Computed properties of YScGaAl3N6 (C2)

This crystal was built from ScInN2 (R-3m; itself made from ScN by substitution) by replacing In by Al, then replacing 66.7% of the Sc by Ga in an ordered pattern, then replacing 50% of the Ga by Y in an ordered pattern.

VASP relaxed the cell in PBE, with PBE PAW potentials (N, Al, Sc_sv, Ga_d, Y_sv), a 520 eV cutoff, Gaussian smearing of 0.02 eV. That geometry also served for the hybrid HSEsol (our DFT code). A copy was also relaxed with the machine-learned potential PET-MAD-S 1.6.

Computing times, on virtual CPUs of a shared Intel Xeon (Granite Rapids) server
Method | k-points | One run
PBE (VASP) | 6×6×6 | not given
r2SCAN+rVV10 (our DFT code) | 6×6×6 | 55 s on 1 CPU
HSEsol (our DFT code) | 4×4×3 | 5 min on 1 CPU
PET-MAD-S 1.6 | n/a | under 1 s on 1 CPU
One run is the wall time to compute the 12-atom cell from scratch, at fixed geometry with those k-points, plus any analysis of its bands, orbitals and charges, which differs between methods.

The crystal is monoclinic (C2). Its primitive cell in POSCAR format:
YScGaAl3N6
1.0
-4.6119 2.6782 0.0116
0.0134 -5.3331 0.0116
1.5139 0.874 5.0206
N Y Ga Sc Al
6 1 1 1 3
Direct
0.2429 0.2485 0.7804
0.5961 0.9402 0.7684
0.9356 0.584 0.7742
0.7515 0.7571 0.2196
0.0598 0.4039 0.2316
0.416 0.0644 0.2258
0.501 0.499 0.5
0.8327 0.1673 0.5
0.1662 0.8338 0.5
0.9932 0.0068 0
0.3302 0.6698 0
0.6747 0.3253 0

At 0 K, PBE in our DFT code finds no imaginary vibration at the zone centre. Its PBE energy of mixing from ScGa2Al3N6 and Y2ScAl3N6 in the C2/m structure is +8 meV/atom.

Band gap (eV): PBE gives 1.76, HSEsol gives 2.88
Formation energy (eV/atom): PBE gives −1.090, PET-MAD-S 1.6 gives −1.358
Volume per atom (Å³): PBE gives 10.29, PET-MAD-S 1.6 gives 10.01
Bulk modulus (GPa): PET-MAD-S 1.6 gives 218

In PBE the gap is indirect; the valence edge is mainly N p; the conduction edge is mainly Sc d and Y d.